Relaxed structures: ZrNiAl

The amount of Ga in ZrNiAl was varied, by putting it in place of one Al atom in cells of 27 and 18 atoms. In each cell the atoms and the lattice relaxed.

ZrNiAl (P-62m), relaxed in PBE (VASP):
{"group": "P-62m", "cell": {"a": 6.876, "c": 3.535}, "sites": [["Al", "3f", 0, 0.2486, 0], ["Ni", "1b", 0, 0, 0.5], ["Ni", "2c", "1/3", "2/3", 0], ["Zr", "3g", 0, 0.5903, 0.5]]}

ZrNiAl (P-62m), relaxed in MS2 (VASP):
{"group": "P-62m", "cell": {"a": 6.83, "c": 3.493}, "sites": [["Al", "3f", 0, 0.2483, 0], ["Ni", "1b", 0, 0, 0.5], ["Ni", "2c", "1/3", "2/3", 0], ["Zr", "3g", 0, 0.5901, 0.5]]}

Ga substituting for Al in ZrNiAl (P-62m), 11.1% Ga, relaxed in PBE (VASP):
27
Lattice="6.9149 0 3.4976 -3.4576 5.9749 3.4979 -3.4576 -5.9749 3.4979" pbc="T T T"
Ni 0.011 0 1.725
Ni 3.45 -1.994 3.51
Al -0.86 -1.486 3.478
Al 1.716 0 3.508
Al -0.86 1.486 3.478
Ni 3.45 1.994 3.51
Zr -2.036 -3.535 5.239
Zr 1.4 -2.445 5.247
Zr -2.827 0 5.239
Ni -0.015 0 5.24
Zr 4.085 0 5.246
Zr 1.4 2.445 5.247
Zr -2.036 3.535 5.239
Al 2.574 -4.474 7.005
Ni -3.436 -2.01 6.985
Ni 3.456 -1.993 6.993
Al -0.862 -1.481 7.006
Ga -5.125 0 6.995
Al 1.71 0 6.985
Al -0.862 1.481 7.006
Ni -3.436 2.01 6.985
Ni 3.456 1.993 6.993
Al 2.574 4.474 7.005
Zr 1.408 -2.425 8.754
Zr -2.832 0 8.753
Ni -0.001 0 8.774
Zr 1.408 2.425 8.754

Ga substituting for Al in ZrNiAl (P-62m), 11.1% Ga, relaxed in MS2 (VASP):
27
Lattice="6.8491 0 3.4676 -3.4249 5.9173 3.4682 -3.4249 -5.9173 3.4682" pbc="T T T"
Ni 0.018 0 1.708
Ni -3.424 -1.973 3.467
Ni 3.419 -1.975 3.475
Al -0.849 -1.466 3.45
Al 1.696 0 3.482
Al -0.849 1.466 3.45
Ni -3.424 1.973 3.467
Ni 3.419 1.975 3.475
Zr -2.015 -3.501 5.193
Zr 1.39 -2.425 5.202
Zr -2.807 0 5.199
Ni -0.015 0 5.199
Zr 4.045 0 5.2
Zr 1.39 2.425 5.202
Zr -2.015 3.501 5.193
Al 2.554 -4.436 6.944
Ni -3.41 -1.983 6.93
Al -0.852 -1.464 6.948
Ga -5.096 0 6.927
Al 1.692 0 6.925
Al -0.852 1.464 6.948
Ni -3.41 1.983 6.93
Al 2.554 4.436 6.944
Zr 1.399 -2.405 8.68
Zr -2.815 0 8.674
Ni 0.001 0 8.701
Zr 1.399 2.405 8.68

Ga substituting for Al in ZrNiAl (P-62m), 16.7% Ga, relaxed in PBE (VASP):
{"group": "Amm2", "cell": {"a": 7.022, "b": 11.91, "c": 6.903}, "sites": [["Al", "2b", 0.5, 0, 0.2469], ["Al", "4d", 0, 0.125, 0.8724], ["Al", "4e", 0.5, 0.1239, 0.8758], ["Ga", "2a", 0, 0, 0.2575], ["Ni", "4c", 0.2471, 0, 0.9995], ["Ni", "4d", 0, 0.1687, 0.502], ["Ni", "4e", 0.5, 0.1665, 0.5], ["Zr", "4c", 0.2505, 0, 0.5909], ["Zr", "8f", 0.2495, 0.2036, 0.2036]]}

Ga substituting for Al in ZrNiAl (P-62m), 16.7% Ga, relaxed in MS2 (VASP):
{"group": "Amm2", "cell": {"a": 6.968, "b": 11.793, "c": 6.836}, "sites": [["Al", "2b", 0.5, 0, 0.2471], ["Al", "4d", 0, 0.1242, 0.8736], ["Al", "4e", 0.5, 0.1237, 0.8758], ["Ga", "2a", 0, 0, 0.2554], ["Ni", "4c", 0.2482, 0, 0.0003], ["Ni", "4d", 0, 0.1678, 0.5012], ["Ni", "4e", 0.5, 0.1666, 0.5001], ["Zr", "4c", 0.2501, 0, 0.5899], ["Zr", "8f", 0.2492, 0.2037, 0.204]]}
